Relaxed structures: Ba

Films of Ba with (10-10) faces were cut to different thicknesses. Each has the bulk's composition, and bare surfaces. The in-plane lattice was held at the bulk's, and all atoms relaxed.

Ba (P63/mmc), relaxed in PBEsol (Quantum ESPRESSO):
{"group": "P6_3/mmc", "cell": {"a": 4.336, "c": 7.08}, "sites": [["Ba", "2c", "1/3", "2/3", 0.25]]}

The (10-10) surface of Ba (P63/mmc), 3.8 Å film, relaxed in PBEsol (Quantum ESPRESSO):
2
Lattice="4.3358 0 0 0 7.0805 0 0 0 14.254" pbc="T T F"
Ba 2.168 5.31 6.495
Ba 0 1.77 7.759

The (10-10) surface of Ba (P63/mmc), 3.8 Å film, relaxed in LDA (our DFT code):
2
Lattice="4.2322 0 0 0 6.8425 0 0 0 14.254" pbc="T T F"
Ba 2.116 5.132 6.477
Ba 0 1.711 7.778

The (10-10) surface of Ba (P63/mmc), 3.8 Å film, relaxed in r2SCAN (our DFT code):
2
Lattice="4.5145 0 0 0 7.4881 0 0 0 14.254" pbc="T T F"
Ba 2.257 5.616 6.578
Ba 0 1.872 7.676

The (10-10) surface of Ba (P63/mmc), 7.5 Å film, relaxed in PBEsol (Quantum ESPRESSO):
4
Lattice="4.3358 0 0 0 7.0805 0 0 0 18.0161" pbc="T T F"
Ba 2.168 5.31 6.539
Ba 0 1.77 7.852
Ba 0 5.31 10.164
Ba 2.168 1.77 11.477

The (10-10) surface of Ba (P63/mmc), 7.5 Å film, relaxed in LDA (our DFT code):
4
Lattice="4.2322 0 0 0 6.8425 0 0 0 18.0161" pbc="T T F"
Ba 2.116 5.132 6.674
Ba 0 1.711 7.834
Ba 0 5.132 10.182
Ba 2.116 1.711 11.342

The (10-10) surface of Ba (P63/mmc), 11.3 Å film, relaxed in PBEsol (Quantum ESPRESSO):
6
Lattice="4.3358 0 0 0 7.0805 0 0 0 21.7782" pbc="T T F"
Ba 2.168 5.31 6.684
Ba 0 1.77 7.774
Ba 0 5.31 10.306
Ba 2.168 1.77 11.473
Ba 2.168 5.31 14.004
Ba 0 1.77 15.094

The (10-10) surface of Ba (P63/mmc), 11.3 Å film, relaxed in LDA (our DFT code):
6
Lattice="4.2322 0 0 0 6.8425 0 0 0 21.7782" pbc="T T F"
Ba 2.116 5.132 6.781
Ba 0 1.711 7.855
Ba 0 5.132 10.324
Ba 2.116 1.711 11.454
Ba 2.116 5.132 13.923
Ba 0 1.711 14.997

The (10-10) surface of Ba (P63/mmc), 11.3 Å film, relaxed in r2SCAN (our DFT code):
6
Lattice="4.5145 0 0 0 7.4881 0 0 0 21.7782" pbc="T T F"
Ba 2.257 5.616 6.556
Ba 0 1.872 7.671
Ba 0 5.616 10.271
Ba 2.257 1.872 11.507
Ba 2.257 5.616 14.107
Ba 0 1.872 15.222

The (10-10) surface of Ba (P63/mmc), 15.0 Å film, relaxed in PBEsol (Quantum ESPRESSO):
8
Lattice="4.3358 0 0 0 7.0805 0 0 0 25.5403" pbc="T T F"
Ba 2.168 5.31 6.615
Ba 0 1.77 7.805
Ba 0 5.31 10.274
Ba 2.168 1.77 11.509
Ba 2.168 5.31 14.032
Ba 0 1.77 15.266
Ba 0 5.31 17.736
Ba 2.168 1.77 18.925

The (10-10) surface of Ba (P63/mmc), 15.0 Å film, relaxed in LDA (our DFT code):
8
Lattice="4.2322 0 0 0 6.8425 0 0 0 25.5403" pbc="T T F"
Ba 2.116 5.132 6.789
Ba 0 1.711 7.937
Ba 0 5.132 10.361
Ba 2.116 1.711 11.53
Ba 2.116 5.132 14.011
Ba 0 1.711 15.18
Ba 0 5.132 17.603
Ba 2.116 1.711 18.752

The (10-10) surface of Ba (P63/mmc), 15.0 Å film, relaxed in r2SCAN (our DFT code):
8
Lattice="4.5145 0 0 0 7.4881 0 0 0 25.5403" pbc="T T F"
Ba 2.257 5.616 6.391
Ba 0 1.872 7.621
Ba 0 5.616 10.142
Ba 2.257 1.872 11.477
Ba 2.257 5.616 14.064
Ba 0 1.872 15.399
Ba 0 5.616 17.919
Ba 2.257 1.872 19.149
